Relaxed structures: AgBGeO4

In AgBGeO4, one B atom in 4 was replaced by Be, Si or Zn. All runs used one cell of 28 atoms, in which the atoms and the lattice relaxed.

Be substituting for B in AgBGeO4 (I-4), 1 in 4, spin-polarized, relaxed in r2SCAN (VASP):
{"group": "I-4", "cell": {"a": 6.882, "c": 14.131}, "sites": [["Ag", "8g", 0.2382, 0.7422, 0.3623], ["B", "2a", 0, 0, 0], ["B", "2b", 0, 0, 0.5], ["B", "2d", 0, 0.5, 0.75], ["Be", "2c", 0, 0.5, 0.25], ["Ge", "8g", 0.2388, 0.2536, 0.8794], ["O", "8g", 0.0322, 0.1808, 0.9448], ["O", "8g", 0.0434, 0.672, 0.6909], ["O", "8g", 0.0543, 0.1721, 0.4432], ["O", "8g", 0.059, 0.6926, 0.1906]]}

Be substituting for B in AgBGeO4 (I-4), 1 in 4, spin-polarized, relaxed in PBEsol (VASP):
{"group": "I-4", "cell": {"a": 6.852, "c": 14.102}, "sites": [["Ag", "8g", 0.2378, 0.7419, 0.3617], ["B", "2a", 0, 0, 0], ["B", "2b", 0, 0, 0.5], ["B", "2d", 0, 0.5, 0.75], ["Be", "2c", 0, 0.5, 0.25], ["Ge", "8g", 0.2386, 0.2537, 0.8797], ["O", "8g", 0.0289, 0.1827, 0.945], ["O", "8g", 0.0403, 0.6741, 0.6908], ["O", "8g", 0.0508, 0.1744, 0.4432], ["O", "8g", 0.0569, 0.6951, 0.1909]]}

Si substituting for B in AgBGeO4 (I-4), 1 in 4, relaxed in r2SCAN (VASP):
{"group": "I-4", "cell": {"a": 7.008, "c": 14.321}, "sites": [["Ag", "8g", 0.2426, 0.7552, 0.3773], ["B", "2a", 0, 0, 0], ["B", "2b", 0, 0, 0.5], ["B", "2d", 0, 0.5, 0.75], ["Ge", "8g", 0.2359, 0.262, 0.881], ["O", "8g", 0.0383, 0.1743, 0.9439], ["O", "8g", 0.0487, 0.6693, 0.6928], ["O", "8g", 0.0579, 0.168, 0.4434], ["O", "8g", 0.0644, 0.6831, 0.1872], ["Si", "2c", 0, 0.5, 0.25]]}

Si substituting for B in AgBGeO4 (I-4), 1 in 4, relaxed in PBEsol (VASP):
{"group": "I-4", "cell": {"a": 6.971, "c": 14.292}, "sites": [["Ag", "8g", 0.2406, 0.754, 0.3768], ["B", "2a", 0, 0, 0], ["B", "2b", 0, 0, 0.5], ["B", "2d", 0, 0.5, 0.75], ["Ge", "8g", 0.2351, 0.2628, 0.8815], ["O", "8g", 0.0331, 0.1771, 0.9441], ["O", "8g", 0.0444, 0.672, 0.6928], ["O", "8g", 0.054, 0.1709, 0.4435], ["O", "8g", 0.0611, 0.6877, 0.1871], ["Si", "2c", 0, 0.5, 0.25]]}

Zn substituting for B in AgBGeO4 (I-4), 1 in 4, spin-polarized, relaxed in r2SCAN (VASP):
{"group": "I-4", "cell": {"a": 6.949, "c": 14.239}, "sites": [["Ag", "8g", 0.2334, 0.7446, 0.3624], ["B", "2a", 0, 0, 0], ["B", "2b", 0, 0, 0.5], ["B", "2d", 0, 0.5, 0.75], ["Ge", "8g", 0.2238, 0.261, 0.8835], ["O", "8g", 0.0193, 0.1869, 0.949], ["O", "8g", 0.0401, 0.6692, 0.69], ["O", "8g", 0.063, 0.7334, 0.187], ["O", "8g", 0.064, 0.1682, 0.4432], ["Zn", "2c", 0, 0.5, 0.25]]}

Zn substituting for B in AgBGeO4 (I-4), 1 in 4, spin-polarized, relaxed in PBEsol (VASP):
{"group": "I-4", "cell": {"a": 6.918, "c": 14.187}, "sites": [["Ag", "8g", 0.2337, 0.7426, 0.3612], ["B", "2a", 0, 0, 0], ["B", "2b", 0, 0, 0.5], ["B", "2d", 0, 0.5, 0.75], ["Ge", "8g", 0.2243, 0.2615, 0.8837], ["O", "8g", 0.0166, 0.1885, 0.9491], ["O", "8g", 0.0365, 0.6713, 0.6898], ["O", "8g", 0.0597, 0.171, 0.4431], ["O", "8g", 0.0624, 0.7372, 0.1884], ["Zn", "2c", 0, 0.5, 0.25]]}
